Relaxed structures: GaAlO3

A uniaxial stress strained GaAlO3 along [001]. Positive strain is tensile. Indices refer to the conventional cell of the ordered crystal (Cm). The atoms and the rest of the lattice relaxed, so that the only stress is the imposed one.

GaAlO3 (Cm), -1.5% uniaxial strain along [001], relaxed in PBEsol (VASP):
{"group": "Cm", "cell": {"a": 12.163, "b": 2.982, "c": 5.636, "beta": 103.28}, "sites": [["Al", "2a", 0.0902, 0, 0.795], ["Al", "2a", 0.1592, 0.5, 0.3138], ["Ga", "2a", 0.3414, 0, 0.6835], ["Ga", "2a", 0.4142, 0.5, 0.2078], ["O", "2a", 0.0024, 0.5, 0.262], ["O", "2a", 0.0077, 0.5, 0.747], ["O", "2a", 0.1596, 0, 0.1072], ["O", "2a", 0.1698, 0, 0.5612], ["O", "2a", 0.3221, 0.5, 0.4294], ["O", "2a", 0.3333, 0.5, 0.8932]]}

GaAlO3 (Cm), +1.5% uniaxial strain along [001], relaxed in PBEsol (VASP):
{"group": "Cm", "cell": {"a": 11.97, "b": 2.983, "c": 5.808, "beta": 104.29}, "sites": [["Al", "2a", 0.3421, 0, 0.6846], ["Al", "2a", 0.4046, 0.5, 0.2003], ["Ga", "2a", 0.0913, 0, 0.7971], ["Ga", "2a", 0.1569, 0.5, 0.3179], ["O", "2a", 0.001, 0.5, 0.7414], ["O", "2a", 0.1686, 0, 0.1117], ["O", "2a", 0.1766, 0, 0.5677], ["O", "2a", 0.3311, 0.5, 0.4407], ["O", "2a", 0.3391, 0.5, 0.8884], ["O", "2a", 0.4888, 0, 0.2501]]}

GaAlO3 (Cm), +3% uniaxial strain along [001], relaxed in PBEsol (VASP):
{"group": "Cm", "cell": {"a": 11.858, "b": 2.983, "c": 5.894, "beta": 104.79}, "sites": [["Al", "2a", 0.0986, 0, 0.8021], ["Al", "2a", 0.1574, 0.5, 0.3161], ["Ga", "2a", 0.3439, 0, 0.6815], ["Ga", "2a", 0.4056, 0.5, 0.2003], ["O", "2a", 0.0132, 0.5, 0.7521], ["O", "2a", 0.1621, 0, 0.1137], ["O", "2a", 0.1683, 0, 0.5576], ["O", "2a", 0.3243, 0.5, 0.4343], ["O", "2a", 0.3296, 0.5, 0.886], ["O", "2a", 0.497, 0, 0.256]]}

GaAlO3 (Cm), +3% uniaxial strain along [001], other dimensions held, relaxed in PBEsol (VASP):
{"group": "Cm", "cell": {"a": 12.087, "b": 2.983, "c": 5.894, "beta": 104.22}, "sites": [["Al", "2a", 0.0956, 0, 0.8004], ["Al", "2a", 0.1573, 0.5, 0.3159], ["Ga", "2a", 0.3434, 0, 0.681], ["Ga", "2a", 0.4082, 0.5, 0.2021], ["O", "2a", 0.0116, 0.5, 0.7493], ["O", "2a", 0.1591, 0, 0.1116], ["O", "2a", 0.1695, 0, 0.561], ["O", "2a", 0.3228, 0.5, 0.4305], ["O", "2a", 0.3339, 0.5, 0.8881], ["O", "2a", 0.4985, 0, 0.2601]]}
